Cubic Sr2ScAuO6 from first principles

This crystal was built from Ba2ScAuO6 (Fm-3m) by replacing Ba by Sr.

Method
Our DFT code relaxed the cell in r2SCAN, with our DFT code's soft PAW datasets, plane waves to 500 eV, Gaussian smearing of 0.02 eV. A copy was also relaxed with the hybrid HSE06 (our DFT code) and PBEsol (our DFT code).

Computing times, on virtual CPUs of a shared Intel Xeon server
Method | k-points | One run
r2SCAN (our DFT code) | 6×6×6 | 54 s on 1 CPU
PBEsol (our DFT code) | 6×6×6 | 28 s on 1 CPU
r2SCAN+D3(BJ) (our DFT code) | 6×6×6 | 52 s on 1 CPU
HSE06 (our DFT code) | 3×3×3 | 33 s on 1 CPU
Hartree-Fock (VASP) | 3×3×3 | not given
One run is the wall time to compute the 10-atom cell from scratch, at fixed geometry with those k-points, plus any analysis of its bands, orbitals and charges, which differs between methods. Semilocal runs correct the energies, forces and stresses of HSE06 (our DFT code) and Hartree-Fock (VASP) for a coarse k-mesh, and a single run's time leaves them out.

A machine-learned potential finds that this structure, once disturbed, distorts and gains at least 26 meV per atom. The HSE06 k-mesh is coarse, which can put its gap about 0.05 eV off.

Properties
Property | r2SCAN | HSE06 | PBEsol
Band gap (eV) | 1.99 | 3.38 | 1.64
Formation energy (eV/atom) | −2.311 | −2.082 | −2.177
Volume per atom (Å³) | 12.94 | 12.82 | 12.76
Mean static permittivity | 27.9 | n/a | 32.9
Bulk modulus (GPa) | n/a | 161 | 157
Long-wavelength refractive index | 2.32 | n/a | 2.42

In r2SCAN the gap is direct; the valence edge is mainly O p; the conduction edge is mainly O p, Au d and Sc d. Hartree-Fock typically makes a semiconductor's gap 5.9 eV too wide. Hartree-Fock in the program VASP disagrees on the band gap, giving 11.87 eV.

Stability
At 0 K, r2SCAN finds it unstable, with imaginary vibration at the zone centre (down to 143i cm⁻¹).

Structure
{"space_group": "Fm-3m (No. 225)", "abc_angstrom": [8.028, 8.028, 8.028], "angles": [90, 90, 90], "sites": [["O", "24e", 0, 0, 0.2453], ["Sc", "4b", 0, 0, 0.5], ["Sr", "8c", 0.25, 0.25, 0.25], ["Au", "4a", 0, 0, 0]]}

Sc has 6 O at 2.04 Å; Au has 6 O at 1.97 Å.